Crystal record: KCdTlCl6 (P312)

KCdTlCl6 was modelled from CsCdTlCl6 (P312) by replacing Cs by K.

Structure relaxed by HSE06 in our DFT code. Also run on that structure: G0W0@HSE06 (VASP). Relaxed separately: r2SCAN (our DFT code) and r2SCAN+SOC (our DFT code).

Computing times, on virtual CPUs of a shared Intel Xeon server
Method | k-points | One run
HSE06 (our DFT code) | 4×4×3 | 71 s on 2 CPUs
r2SCAN (our DFT code) | 4×4×3 | 42 s on 1 CPU
r2SCAN+SOC (our DFT code) | 4×4×3 | 64 s on 1 CPU
MS-PBEl (VASP) | 4×4×3 | not given
DSH (VASP) | 2×2×2 | not given
G0W0@HSE06 (VASP) | 2×2×2 | not given
evGW@r2SCAN (VASP) | 2×2×2 | not given
One run is the wall time to compute the 9-atom cell from scratch, at fixed geometry with those k-points, plus any analysis of its bands, orbitals and charges, which differs between methods. One run of DSH (VASP) leaves out the run for its permittivity.

The G0W0@HSE06 gap is rough, as its basis and k-mesh aren't fully converged.

The crystal is trigonal (P312). Its primitive cell in fractional coordinates:
a, b, c = 6.814, 6.814, 6.951 Å; α, β, γ = 90°, 90°, 120°
Cl 0.0049 0.372 0.2856
Cl 0.628 0.6328 0.2856
Cl 0.3672 0.9951 0.2856
Cl 0.628 0.9951 0.7144
Cl 0.3672 0.372 0.7144
Cl 0.0049 0.6328 0.7144
Cd 0.6667 0.3333 0.5
K 0 0 0
Tl 0.3333 0.6667 0.5

K has 6 Cl at 3.21 Å; Tl has 6 Cl at 2.60 Å; Cd has 6 Cl at 2.64 Å.

Property | HSE06 | G0W0@HSE06 | r2SCAN | r2SCAN+SOC
Band gap (eV) | 3.72 | 5.22 | 2.82 | 2.83
Formation energy (eV/atom) | −1.247 | n/a | −1.376 | −1.365
Volume per atom (Å³) | 31.06 | n/a | 30.33 | 30.29
Harmonic-mean electron mass (m_e) | n/a | n/a | 0.931 | 0.925
Highest TO phonon at Γ (cm⁻¹) | 252 | n/a | 248 | n/a

In HSE06 the gap is nearly direct. evGW@r2SCAN tends to overestimate gaps. The self-consistent evGW@r2SCAN in the program VASP gives a band gap of 5.68 eV. Local-orbital LDA in the program CP2K disagrees on the harmonic-mean electron mass, giving 0.596 m_e.

At 0 K, HSE06 finds no imaginary vibration at the zone centre.